NbAgCo2Ni2 (Imm2)

NbAgCo2Ni2 was modelled from NbRhCo4 (F-43m) by replacing Rh by Ag, then replacing 50% of the Co by Ni in an ordered pattern.

How was it computed?
Structure relaxed by PBEsol in a DFT program. Relaxed separately: the hybrid HSE06 and the machine-learned potential MACE-MPA-0.

Computing times, on virtual CPUs of a shared AMD EPYC server
Method | k-points | One run
PBEsol | 9×9×9 | 1.9 min on 1 CPU
r2SCAN | 9×9×9 | 1.9 min on 1 CPU
HSE06 | 7×7×7 | 2.1 min on 8 CPUs
MACE-MPA-0 | n/a | under 1 s on 1 CPU
PBEsol+DMFT (w2dynamics) | 10×10×10 | not given
One run is the wall time to compute the 6-atom cell from scratch, at fixed geometry with those k-points, plus any analysis of its bands, orbitals and charges, which differs between methods. DMFT's k-points and times are for primitive cells, which can have fewer atoms, and one run covers its bands and all the iterations of its loop.

HSE06 tends to make a metal's bands too wide and its moments too large, so a GGA is often nearer to measurement. Bulk NbAgCo2Ni2 was computed with parallel spins. At its relaxed geometry under PBEsol, one antiparallel start ends within 15 meV per magnetic atom, so the true order is left open.

Where are the atoms?
The crystal is orthorhombic (Imm2). Its primitive cell in fractional coordinates:
a, b, c = 4.7, 4.705, 4.705 Å; α, β, γ = 59.37°, 60.04°, 60.04°
Co 0.3746 0.8755 0.3753
Co 0.3746 0.3753 0.8755
Ni 0.3736 0.3766 0.3766
Ni 0.8732 0.3766 0.3766
Nb 0.0035 0.9965 0.9965
Ag 0.7504 0.7496 0.7496

What is known of its stability?
At 0 K, PBEsol finds no imaginary vibration at the zone centre, though HSE06 finds it unstable, with imaginary vibration at the zone centre (down to 414i cm⁻¹). Its PBEsol energy of mixing from NbAgCo4 and NbAgNi4 in the F-43m structure is +13 meV/atom.

What does the calculation predict?
Property | Method and value
Formation energy (eV/atom) | PBEsol gives −0.083, MACE-MPA-0 gives −0.048
Spin moment per atom (μB) | PBEsol gives 0.21, HSE06 gives 0.71
Volume per atom (Å³) | PBEsol gives 12.21, MACE-MPA-0 gives 12.87
Bulk modulus (GPa) | PBEsol gives 222, MACE-MPA-0 gives 202

It has no band gap in PBEsol, and the states at the Fermi level are mainly Co d and Ni d. It has none in HSE06 either. Dynamical mean-field theory (PBEsol+DMFT in w2dynamics; U = 7.3 eV and J = 0.88 eV on Co d; U = 3 eV and J = 0.48 eV on Nb d; U = 8.5 eV and J = 0.93 eV on Ni d) describes the paramagnet at 600 K. Such results depend on U and J. The paramagnet is a Fermi liquid. It has a mass enhancement of 1.6 and no large unscreened d moment.